Relaxed structures: Nb2Co3Cu

In Nb2Co3Cu, every Nb atom was replaced by Ti, Ta or W. Each began in the structure of Nb2Co3Cu, and the atoms and the lattice relaxed within its symmetry.

Nb2Co3Cu (R-3m), relaxed in mBEEF (VASP):
{"group": "R-3m", "cell": {"a": 4.769, "c": 11.369}, "sites": [["Co", "9d", 0, 0.5, 0.5], ["Cu", "3a", 0, 0, 0], ["Nb", "6c", 0, 0, 0.3736]]}

Nb2Co3Cu (R-3m), relaxed in HSE12 (our DFT code):
{"group": "R-3m", "cell": {"a": 4.829, "c": 11.275}, "sites": [["Co", "9d", 0, 0.5, 0.5], ["Cu", "3a", 0, 0, 0], ["Nb", "6c", 0, 0, 0.3681]]}

Ti2Co3Cu (R-3m), spin-polarized, relaxed in mBEEF (VASP) (doubtful):
{"group": "R-3m", "cell": {"a": 4.699, "c": 12.04}, "sites": [["Co", "9d", 0, 0.5, 0.5], ["Cu", "3a", 0, 0, 0], ["Ti", "6c", 0, 0, 0.3806]]}

Ta2Co3Cu (R-3m), relaxed in r2SCAN (our DFT code):
{"group": "R-3m", "cell": {"a": 4.784, "c": 11.424}, "sites": [["Co", "9d", 0, 0.5, 0.5], ["Cu", "3a", 0, 0, 0], ["Ta", "6c", 0, 0, 0.3735]]}

Ta2Co3Cu (R-3m), relaxed in mBEEF (VASP):
{"group": "R-3m", "cell": {"a": 4.753, "c": 11.317}, "sites": [["Co", "9d", 0, 0.5, 0.5], ["Cu", "3a", 0, 0, 0], ["Ta", "6c", 0, 0, 0.373]]}

Ta2Co3Cu (R-3m), relaxed in HSE06 (our DFT code):
{"group": "R-3m", "cell": {"a": 4.812, "c": 11.3}, "sites": [["Co", "9d", 0, 0.5, 0.5], ["Cu", "3a", 0, 0, 0], ["Ta", "6c", 0, 0, 0.3709]]}

W2Co3Cu (R-3m), spin-polarized, relaxed in mBEEF (VASP):
{"group": "R-3m", "cell": {"a": 4.624, "c": 11.821}, "sites": [["Co", "9d", 0, 0.5, 0.5], ["Cu", "3a", 0, 0, 0], ["W", "6c", 0, 0, 0.3782]]}

W2Co3Cu (R-3m), spin-polarized, relaxed in HSE12 (our DFT code):
{"group": "R-3m", "cell": {"a": 4.676, "c": 12.09}, "sites": [["Co", "9d", 0, 0.5, 0.5], ["Cu", "3a", 0, 0, 0], ["W", "6c", 0, 0, 0.3788]]}

W2Co3Cu (R-3m), spin-polarized, relaxed in HSE06 (our DFT code):
{"group": "R-3m", "cell": {"a": 4.677, "c": 12.054}, "sites": [["Co", "9d", 0, 0.5, 0.5], ["Cu", "3a", 0, 0, 0], ["W", "6c", 0, 0, 0.3788]]}

W2Co3Cu (R-3m), held on the lattice of Nb2Co3Cu, spin-polarized, relaxed in r2SCAN (our DFT code):
{"group": "R-3m", "cell": {"a": 4.794, "c": 11.456}, "sites": [["Co", "9d", 0, 0.5, 0.5], ["Cu", "3a", 0, 0, 0], ["W", "6c", 0, 0, 0.375]]}

W2Co3Cu (R-3m), held on the lattice of Nb2Co3Cu, spin-polarized, relaxed in mBEEF (VASP):
{"group": "R-3m", "cell": {"a": 4.769, "c": 11.369}, "sites": [["Co", "9d", 0, 0.5, 0.5], ["Cu", "3a", 0, 0, 0], ["W", "6c", 0, 0, 0.3788]]}

W2Co3Cu (R-3m), held on the lattice of Nb2Co3Cu, spin-polarized, relaxed in HSE06 (our DFT code):
{"group": "R-3m", "cell": {"a": 4.816, "c": 11.306}, "sites": [["Co", "9d", 0, 0.5, 0.5], ["Cu", "3a", 0, 0, 0], ["W", "6c", 0, 0, 0.3684]]}
